BaCaTaNbO6 (F-43m)

This crystal was built from Ba2TaNbO6 (Fm-3m) by replacing 50% of the Ba by Sr in an ordered pattern, then replacing Sr by Ca.

How was it computed?
The geometry is from r2SCAN (our DFT code, 500 eV cutoff) under symmetry constraints. Values from PBEsol (our DFT code), the machine-learned potential MACE-MPA-0 and LDA (VASP) follow a separate relaxation.

Computing times, on virtual CPUs of a shared AMD EPYC server
Method | k-points | One run
r2SCAN (our DFT code) | 7×7×7 | 24 s on 1 CPU
r2SCAN (VASP) | 7×7×7 | not given
PBEsol (our DFT code) | 7×7×7 | 19 s on 1 CPU
LDA (VASP) | 7×7×7 | not given
rSCAN (VASP) | 7×7×7 | not given
SCAN+rVV10 (VASP) | 7×7×7 | not given
HSE06 (our DFT code) | 7×7×7 | 33 s on 6 CPUs
HISS+SOC (our DFT code) | 7×7×7 | 2.2 min on 16 CPUs
MACE-MPA-0 | n/a | under 1 s on 1 CPU
PBEsol+DMFT (w2dynamics) | 12×12×12 | not given
One run is the wall time to compute the 10-atom cell from scratch, at fixed geometry with those k-points, plus any analysis of its bands, orbitals and charges, which differs between methods. DMFT's k-points and times are for primitive cells, which can have fewer atoms, and one run covers its bands and all the iterations of its loop.

A machine-learned potential finds that this structure, once disturbed, distorts and gains at least 8 meV per atom. The density of states is a broadened average over interpolated bands, and can be 20% or more from the value at the Fermi level itself.

Where are the atoms?
data_BaCaTaNbO6
_symmetry_space_group_name_H-M 'F-43m'
_symmetry_Int_Tables_number 216
_cell_length_a 8.1
_cell_length_b 8.1
_cell_length_c 8.1
_cell_angle_alpha 90
_cell_angle_beta 90
_cell_angle_gamma 90
loop_
_atom_site_label
_atom_site_fract_x
_atom_site_fract_y
_atom_site_fract_z
O1 0 0 0.248
Nb1 0 0 0.5
Ca1 0.25 0.25 0.75
Ba1 0.25 0.25 0.25
Ta1 0 0 0

What does the calculation predict?
Method | Formation energy (eV/atom) | Volume per atom (Å³) | Density of states at E_F (states/eV per atom) | Highest phonon at Γ (cm⁻¹)
r2SCAN | −3.056 | 13.28 | 0.26 | n/a
PBEsol | −2.901 | 13.10 | 0.25 | 773
MACE-MPA-0 | −2.904 | 13.65 | n/a | 705
LDA | −3.252 | 12.83 | 0.24 | n/a

It has no band gap in r2SCAN, and the states at the Fermi level are mainly Nb d and Ta d. It has none in HSE06 or HISS+SOC either. Dynamical mean-field theory (PBEsol+DMFT in w2dynamics; U = 3.1 eV and J = 0.48 eV on Nb d; a static U of 8 eV on O p) describes the paramagnet at 600 K. Such results depend on U and J, and some true Mott insulators stay metals. The paramagnet is a Fermi liquid. It has a mass enhancement of 1.2 and no large unscreened d moment.

What is known of its stability?
At 0 K, PBEsol finds it unstable, with imaginary vibration at the zone centre (down to 95i cm⁻¹).